Crystal record: CsRbWO4 (I-4)

This crystal was modelled from Rb2OsO4 (I-42m) by replacing 50% of the Rb by Cs in an ordered pattern, then replacing Os by W.

How was it computed?
r2SCAN: meta-GGA DFT (VASP), gave the structure
HSE06: hybrid DFT (VASP), relaxed for itself
PBEsol: plane-wave DFT (VASP), relaxed for itself
PBEsol+SOC: plane-wave DFT (VASP), at the r2SCAN geometry

Computing times, on virtual CPUs of a shared Intel Xeon server
Method | k-points | One run
r2SCAN (VASP) | 6×6×6 | 6.3 min on 1 CPU
PBEsol (VASP) | 6×6×6 | 2.9 min on 1 CPU
PBEsol+SOC (VASP) | 6×6×6 | 11 min on 2 CPUs
r2SCAN+rVV10 (VASP) | 6×6×6 | 2.4 min on 6 CPUs
SCAN+rVV10 (VASP) | 6×6×6 | 3.4 min on 4 CPUs
HSE06 (VASP) | 2×2×2 | 2.9 min on 2 CPUs
DD-r2SCANH (VASP) | 3×3×3 | 3.1 min on 8 CPUs
One run is the wall time to compute the 7-atom cell from scratch, at fixed geometry with those k-points, plus any analysis of its bands, orbitals and charges, which differs between methods. One run of DD-r2SCANH (VASP) leaves out the run for its permittivity. Semilocal runs correct the energies, forces and stresses of HSE06 (VASP) for a coarse k-mesh, and a single run's time leaves them out.

The HSE06 k-mesh is coarse, which can put its gap about 0.1 eV off.

Where are the atoms?
data_CsRbWO4
_symmetry_space_group_name_H-M 'I-4'
_symmetry_Int_Tables_number 82
_cell_length_a 6.792
_cell_length_b 6.792
_cell_length_c 9.418
_cell_angle_alpha 90
_cell_angle_beta 90
_cell_angle_gamma 90
loop_
_atom_site_label
_atom_site_fract_x
_atom_site_fract_y
_atom_site_fract_z
O1 0.1658 0.1395 0.1086
Cs1 0 0.5 0.25
Rb1 0.5 0 0.25
W1 0 0 0

Cs has 4 O at 3.01 Å; Rb has 4 O at 2.80 Å; W has 4 O at 1.79 Å.

What does the calculation predict?
Property | r2SCAN | HSE06 | PBEsol | PBEsol+SOC
Band gap (eV) | 4.87 | 5.70 | 4.38 | 4.33
Formation energy (eV/atom) | −2.300 | −2.167 | −2.176 | n/a
Volume per atom (Å³) | 31.04 | 31.43 | 30.37 | n/a
Mean static permittivity | n/a | n/a | 4.3 | n/a
Bulk modulus (GPa) | n/a | 15 | 16 | n/a
Harmonic-mean electron mass (m_e) | 0.649 | n/a | 0.639 | n/a

In r2SCAN the gap is nearly direct; the valence edge is mainly O p. The hybrid DD-r2SCANH in the program VASP disagrees on the band gap, giving 8.52 eV.

What is known of its stability?
At 0 K, r2SCAN finds almost no stiffness against one strain, though PBEsol finds no imaginary vibration at the zone centre.